Sc2Ni2SnS (R3m)

This crystal was derived from Sc2Ni2SnTe (R3m; itself made from ScNiBi by substitution) by replacing Te by S.

How was it computed?
We optimised the atoms and lattice with plane-wave PBEsol in VASP, keeping the symmetry. For comparison we relaxed it with the machine-learned potential PET-OMat-S.

Computing times, on virtual CPUs of a shared server
Method | k-points | One run
PBEsol (VASP) | 10×10×10 | 4.2 min on 1 CPU
PET-OMat-S | n/a | under 1 s on 1 CPU
One run is the wall time to compute the 6-atom cell from scratch, at fixed geometry with those k-points, plus any analysis of its bands, orbitals and charges, which differs between methods.

A machine-learned potential finds that this structure, once disturbed, distorts and gains at least 11 meV per atom. The density of states is a broadened average over interpolated bands, and can be 20% or more from the value at the Fermi level itself. The orbitals' densities at the program's own Fermi level add up to more than the PBEsol density of states. Two such values in three are over 10% too low, and some by half. The properties listed below are for a state with no moment on Ni. The formation energy's elemental references include the S8 molecule.

Where are the atoms?
The crystal is trigonal (R3m). Its primitive cell in POSCAR format:
Sc2Ni2SnS
1.0
2.0806 3.6036 0
2.0806 -3.6036 0
-2.0806 -1.2012 -6.7322
Sc Ni Sn S
2 2 1 1
Direct
0.5053 0.7527 0.258
0.4965 0.2483 0.7448
0.7595 0.3798 0.1393
0.7462 0.8731 0.6193
0.002 0.001 0.003
0.9905 0.4952 0.4857

What does the calculation predict?
Property | PBEsol | PET-OMat-S
Formation energy (eV/atom) | −0.818 | −0.758
Volume per atom (Å³) | 16.83 | 17.58
Density of states at E_F (states/eV per atom) | 0.14 | n/a

It has no band gap in PBEsol, and the states at the Fermi level are mainly Sc d and Ni d.

What is known of its stability?
At 0 K, PET-OMat-S finds a vibration that is very soft or unstable.